Computed properties of MgHfNiPd (Cmm2)

This crystal was built from MgHfPd2 (P4/mmm) by replacing 50% of the Pd by Ni in an ordered pattern.

We optimised the atoms and lattice with plane-wave r2SCAN, keeping the symmetry. For comparison we relaxed it with the hybrid HSE06, PBEsol and the machine-learned potential SevenNet-l3i5.

Computing times, on virtual CPUs of a shared AMD EPYC server
Method | k-points | One run
r2SCAN | 7×5×7 | 2.6 min on 1 CPU
PBEsol | 7×5×7 | 2 min on 1 CPU
r2SCAN+rVV10 | 7×5×7 | 1.8 min on 1 CPU
HSE06 | 7×5×7 | 2 min on 12 CPUs
HISS | 7×5×7 | 1.8 min on 12 CPUs
SevenNet-l3i5 | n/a | under 1 s on 1 CPU
One run is the wall time to compute the 12-atom cell from scratch, at fixed geometry with those k-points, plus any analysis of its bands, orbitals and charges, which differs between methods.

The properties listed below are for a state with no moment on Ni. HSE06 tends to make a metal's bands too wide and its moments too large, so a GGA is often nearer to measurement. The density of states is a broadened average over interpolated bands, and can be 20% or more from the value at the Fermi level itself.

Property | r2SCAN | HSE06 | PBEsol | SevenNet-l3i5
Formation energy (eV/atom) | −0.493 | −0.557 | −0.499 | −0.537
Volume per atom (Å³) | 16.35 | 16.54 | 16.12 | 17.09
Bulk modulus (GPa) | n/a | n/a | 106 | 84
Density of states within 0.4 eV of E_F (states/eV per atom) | 0.55 | 0.45 | 0.60 | n/a

It has no band gap in r2SCAN. It has none in HSE06 or HISS either.

At 0 K, r2SCAN finds no imaginary vibration at the zone centre, though SevenNet-l3i5 finds a vibration that is very soft or unstable. Its r2SCAN energy of mixing from MgHfPd2 and MgHfNi2 in the P4/mmm structure is +11 meV/atom.

data_MgHfNiPd
_symmetry_space_group_name_H-M 'Cmm2'
_symmetry_Int_Tables_number 35
_cell_length_a 4.504
_cell_length_b 13.555
_cell_length_c 6.428
_cell_angle_alpha 90
_cell_angle_beta 90
_cell_angle_gamma 90
loop_
_atom_site_label
_atom_site_fract_x
_atom_site_fract_y
_atom_site_fract_z
Mg1 0 0.3325 0.0047
Mg2 0 0 0.9974
Ni1 0 0.1662 0.2735
Pd1 0 0.5 0.2438
Pd2 0 0.1673 0.7495
Ni2 0 0.5 0.7202
Hf1 0 0.3333 0.4924
Hf2 0 0 0.4982